Crystal record: Nb2MoS2Se4 (P3m1)

The starting structure is a calculated one from the Alexandria database (agm004562601).

How was it computed?
Structure relaxed by rev-vdW-DF2 in the program VASP. Also run on that structure: the hybrid HSE06+D3(BJ) (VASP).

Computing times, on virtual CPUs of a shared Intel Xeon server
Method | k-points | One run
rev-vdW-DF2 (VASP) | 10×10×2 | not given
MS-PBEl (VASP) | 10×10×2 | not given
r2SCAN+D3(BJ) (GPAW) | 10×10×2 | 8.9 min on 8 CPUs
HSE06+D3(BJ) (VASP) | 10×10×2 | not given
PBEsol+DMFT (w2dynamics) | 12×12×2 | not given
One run is the wall time to compute the 9-atom cell from scratch, at fixed geometry with those k-points, plus any analysis of its bands, orbitals and charges, which differs between methods. HSE06+D3(BJ) (VASP) takes its exact exchange from every second k-point along each axis. DMFT's k-points and times are for primitive cells, which can have fewer atoms, and one run covers its bands and all the iterations of its loop.

A machine-learned potential finds that this structure, once disturbed, distorts and gains at least 13 meV per atom. The formation energy's elemental references include the S8 molecule. HSE06+D3(BJ) tends to make a metal's bands too wide and its moments too large, so a GGA is often nearer to measurement. The density of states is a broadened average over interpolated bands, and can be 20% or more from the value at the Fermi level itself. The k-mesh alone can make changes of about 3% in the density of states, so its trend here is hardly resolved.

Where are the atoms?
data_Nb2MoS2Se4
_symmetry_space_group_name_H-M 'P3m1'
_symmetry_Int_Tables_number 156
_cell_length_a 3.349
_cell_length_b 3.349
_cell_length_c 19.585
_cell_angle_alpha 90
_cell_angle_beta 90
_cell_angle_gamma 120
loop_
_atom_site_label
_atom_site_fract_x
_atom_site_fract_y
_atom_site_fract_z
S1 0.3333 0.6667 0.5751
S2 0.3333 0.6667 0.7295
Se1 0 0 0.2448
Se2 0 0 0.4205
Se3 0.3333 0.6667 0.0875
Se4 0.3333 0.6667 0.9119
Nb1 0 0 0.9998
Nb2 0.3333 0.6667 0.3326
Mo1 0 0 0.6524

What does the calculation predict?
Property | Method and value
Formation energy (eV/atom) | rev-vdW-DF2 gives −0.872
Volume per atom (Å³) | rev-vdW-DF2 gives 21.13
Density of states at E_F (states/eV per atom) | rev-vdW-DF2 gives 0.61, HSE06+D3(BJ) gives 0.38

It has no band gap in rev-vdW-DF2, and the states at the Fermi level are mainly Nb d and Se p. It has none in HSE06+D3(BJ) either. The tight-binding model GFN1-xTB disagrees on the density of states at E_F, giving 1.04 states/eV per atom. Dynamical mean-field theory (PBEsol+DMFT in w2dynamics; U = 3.2 eV and J = 0.53 eV on Mo d; U = 3 eV and J = 0.48 eV on Nb d; a static U of 3 eV on S p and 3 eV on Se p) describes the paramagnet at 600 K. Such results depend on U and J, and some true Mott insulators stay metals. The paramagnet is a Fermi liquid. It has a mass enhancement of 1.2 and no large unscreened d moment.